Relaxed structures: SnGeO4

A uniaxial stress strained SnGeO4 along [010]. Positive strain is tensile. Indices refer to the conventional cell of the ordered crystal (Cmmm). On the tetragonal axes of the simpler crystal in which Ge and Sn aren't told apart, [010] is of the type <110>. The atoms and the rest of the lattice relaxed, so that the only stress is the imposed one.

SnGeO4 (Cmmm), relaxed in PBE+D3 (CP2K):
{"group": "Cmmm", "cell": {"a": 6.508, "b": 6.639, "c": 3.108}, "sites": [["Ge", "2c", 0, 0.5, 0.5], ["O", "4h", 0.2065, 0, 0.5], ["O", "4i", 0, 0.3174, 0], ["Sn", "2a", 0, 0, 0]]}

SnGeO4 (Cmmm), -1.2% uniaxial strain along [010], relaxed in PBEsol (GPAW):
{"group": "Cmmm", "cell": {"a": 6.446, "b": 6.481, "c": 3.066}, "sites": [["Ge", "2c", 0, 0.5, 0.5], ["O", "4h", 0.2073, 0, 0.5], ["O", "4i", 0, 0.3163, 0], ["Sn", "2a", 0, 0, 0]]}

SnGeO4 (Cmmm), -1.2% uniaxial strain along [010], relaxed in r2SCAN (VASP):
{"group": "Cmmm", "cell": {"a": 6.428, "b": 6.472, "c": 3.061}, "sites": [["Ge", "2c", 0, 0.5, 0.5], ["O", "4h", 0.2088, 0, 0.5], ["O", "4i", 0, 0.3165, 0], ["Sn", "2a", 0, 0, 0]]}

SnGeO4 (Cmmm), -1.2% uniaxial strain along [010], relaxed in PBE+D3 (CP2K):
{"group": "Cmmm", "cell": {"a": 6.496, "b": 6.56, "c": 3.12}, "sites": [["Ge", "2c", 0, 0.5, 0.5], ["O", "4h", 0.2069, 0, 0.5], ["O", "4i", 0, 0.3171, 0], ["Sn", "2a", 0, 0, 0]]}

SnGeO4 (Cmmm), +1.2% uniaxial strain along [010], relaxed in PBEsol (GPAW):
{"group": "Cmmm", "cell": {"a": 6.466, "b": 6.639, "c": 3.042}, "sites": [["Ge", "2c", 0, 0.5, 0.5], ["O", "4h", 0.2067, 0, 0.5], ["O", "4i", 0, 0.3168, 0], ["Sn", "2a", 0, 0, 0]]}

SnGeO4 (Cmmm), +1.2% uniaxial strain along [010], relaxed in r2SCAN (VASP):
{"group": "Cmmm", "cell": {"a": 6.445, "b": 6.629, "c": 3.04}, "sites": [["Ge", "2c", 0, 0.5, 0.5], ["O", "4h", 0.2082, 0, 0.5], ["O", "4i", 0, 0.3169, 0], ["Sn", "2a", 0, 0, 0]]}

SnGeO4 (Cmmm), +1.2% uniaxial strain along [010], relaxed in PBE+D3 (CP2K):
{"group": "Cmmm", "cell": {"a": 6.521, "b": 6.719, "c": 3.097}, "sites": [["Ge", "2c", 0, 0.5, 0.5], ["O", "4h", 0.2061, 0, 0.5], ["O", "4i", 0, 0.3179, 0], ["Sn", "2a", 0, 0, 0]]}

SnGeO4 (Cmmm), +2.4% uniaxial strain along [010], relaxed in PBEsol (GPAW):
{"group": "Cmmm", "cell": {"a": 6.476, "b": 6.718, "c": 3.032}, "sites": [["Ge", "2c", 0, 0.5, 0.5], ["O", "4h", 0.2064, 0, 0.5], ["O", "4i", 0, 0.3174, 0], ["Sn", "2a", 0, 0, 0]]}

SnGeO4 (Cmmm), +2.4% uniaxial strain along [010], relaxed in PBE (VASP):
{"group": "Cmmm", "cell": {"a": 6.552, "b": 6.805, "c": 3.065}, "sites": [["Ge", "2c", 0, 0.5, 0.5], ["O", "4h", 0.2066, 0, 0.5], ["O", "4i", 0, 0.3183, 0], ["Sn", "2a", 0, 0, 0]]}

SnGeO4 (Cmmm), +2.4% uniaxial strain along [010], relaxed in r2SCAN (VASP):
{"group": "Cmmm", "cell": {"a": 6.453, "b": 6.708, "c": 3.031}, "sites": [["Ge", "2c", 0, 0.5, 0.5], ["O", "4h", 0.2079, 0, 0.5], ["O", "4i", 0, 0.3174, 0], ["Sn", "2a", 0, 0, 0]]}

SnGeO4 (Cmmm), +2.4% uniaxial strain along [010], relaxed in PBE+D3 (CP2K):
{"group": "Cmmm", "cell": {"a": 6.534, "b": 6.799, "c": 3.086}, "sites": [["Ge", "2c", 0, 0.5, 0.5], ["O", "4h", 0.2057, 0, 0.5], ["O", "4i", 0, 0.3185, 0], ["Sn", "2a", 0, 0, 0]]}

SnGeO4 (Cmmm), +2.4% uniaxial strain along [010], other dimensions held, relaxed in PBEsol (GPAW):
{"group": "Cmmm", "cell": {"a": 6.456, "b": 6.718, "c": 3.054}, "sites": [["Ge", "2c", 0, 0.5, 0.5], ["O", "4h", 0.2061, 0, 0.5], ["O", "4i", 0, 0.3174, 0], ["Sn", "2a", 0, 0, 0]]}

SnGeO4 (Cmmm), +2.4% uniaxial strain along [010], other dimensions held, relaxed in r2SCAN (VASP):
{"group": "Cmmm", "cell": {"a": 6.437, "b": 6.708, "c": 3.05}, "sites": [["Ge", "2c", 0, 0.5, 0.5], ["O", "4h", 0.2076, 0, 0.5], ["O", "4i", 0, 0.3174, 0], ["Sn", "2a", 0, 0, 0]]}

SnGeO4 (Cmmm), +2.4% uniaxial strain along [010], other dimensions held, relaxed in PBE+D3 (CP2K):
{"group": "Cmmm", "cell": {"a": 6.508, "b": 6.799, "c": 3.108}, "sites": [["Ge", "2c", 0, 0.5, 0.5], ["O", "4h", 0.2056, 0, 0.5], ["O", "4i", 0, 0.3184, 0], ["Sn", "2a", 0, 0, 0]]}
